Crystal record: SrMg2Ag (Cmcm)

This crystal was built from SrMg2Au (Cmcm) by replacing Au by Cu, then replacing Cu by Ag.

How was it computed?
The geometry is from r2SCAN (VASP, 500 eV cutoff) under symmetry constraints. Values from PBEsol (VASP), the machine-learned potential PET-OMat-S and BEEF-vdW (VASP) follow a separate relaxation.

Computing times, on virtual CPUs of a shared AMD EPYC server
Method | k-points | One run
r2SCAN (VASP) | 10×10×5 | 4.1 min on 16 CPUs
PBEsol (VASP) | 10×10×5 | 2.3 min on 4 CPUs
BEEF-vdW (VASP) | 10×10×5 | 2.5 min on 8 CPUs
LAK (VASP) | 10×10×5 | 14 min on 8 CPUs
PET-OMat-S | n/a | under 1 s on 1 CPU
One run is the wall time to compute the 8-atom cell from scratch, at fixed geometry with those k-points, plus any analysis of its bands, orbitals and charges, which differs between methods.

Optical values are for the mean permittivity over polarisations, from direct transitions, broadened by 0.1 eV or more, and lack excitons, local fields and phonons. They have a k-mesh of their own (14×14×8), which can leave them a few per cent off. Free electrons have Gaussian fillings of 0.2 eV here, and an assumed damping of 0.1 eV. In tests on known metals, the reflectance of orange or red light was typically 5 points off, but up to 30 in coloured ones such as copper and gold. In tests on known crystals, the index and extinction at 193 nm were typically 0.1 off, and at times 0.6. BEEF-vdW is a GGA with nonlocal correlation for dispersion forces, fitted with surface chemistry in mind. The density of states is a broadened average over interpolated bands, and can be 20% or more from the value at the Fermi level itself. A review of the runs doubts the density of states, as the k-mesh, or the interpolation on it, may be too coarse.

Where are the atoms?
data_SrMg2Ag
_symmetry_space_group_name_H-M 'Cmcm'
_symmetry_Int_Tables_number 63
_cell_length_a 4.469
_cell_length_b 11.396
_cell_length_c 8.488
_cell_angle_alpha 90
_cell_angle_beta 90
_cell_angle_gamma 90
loop_
_atom_site_label
_atom_site_fract_x
_atom_site_fract_y
_atom_site_fract_z
Mg1 0 0.6602 0.0576
Sr1 0 0.0531 0.75
Ag1 0 0.2293 0.25

What does the calculation predict?
Property | r2SCAN | PBEsol | PET-OMat-S | BEEF-vdW
Formation energy (eV/atom) | −0.206 | −0.216 | −0.221 | −0.204
Volume per atom (Å³) | 27.02 | 26.16 | 27.47 | 27.75
Reflectance at 589 nm (%) | 59.4 | 67.7 | n/a | n/a
Refractive index at 589 nm | 2.31 | 2.09 | n/a | n/a
Extinction coefficient at 193 nm | 1.23 | 1.19 | n/a | n/a
Bulk modulus (GPa) | n/a | n/a | 29 | n/a
Density of states at E_F (states/eV per atom) | 0.51 | 0.55 | n/a | 0.56

It has no band gap in r2SCAN, and the states at the Fermi level are mainly Ag p, Mg p and Sr d.

What is known of its stability?
At 0 K, PET-OMat-S finds no imaginary vibration in a supercell of 64 atoms.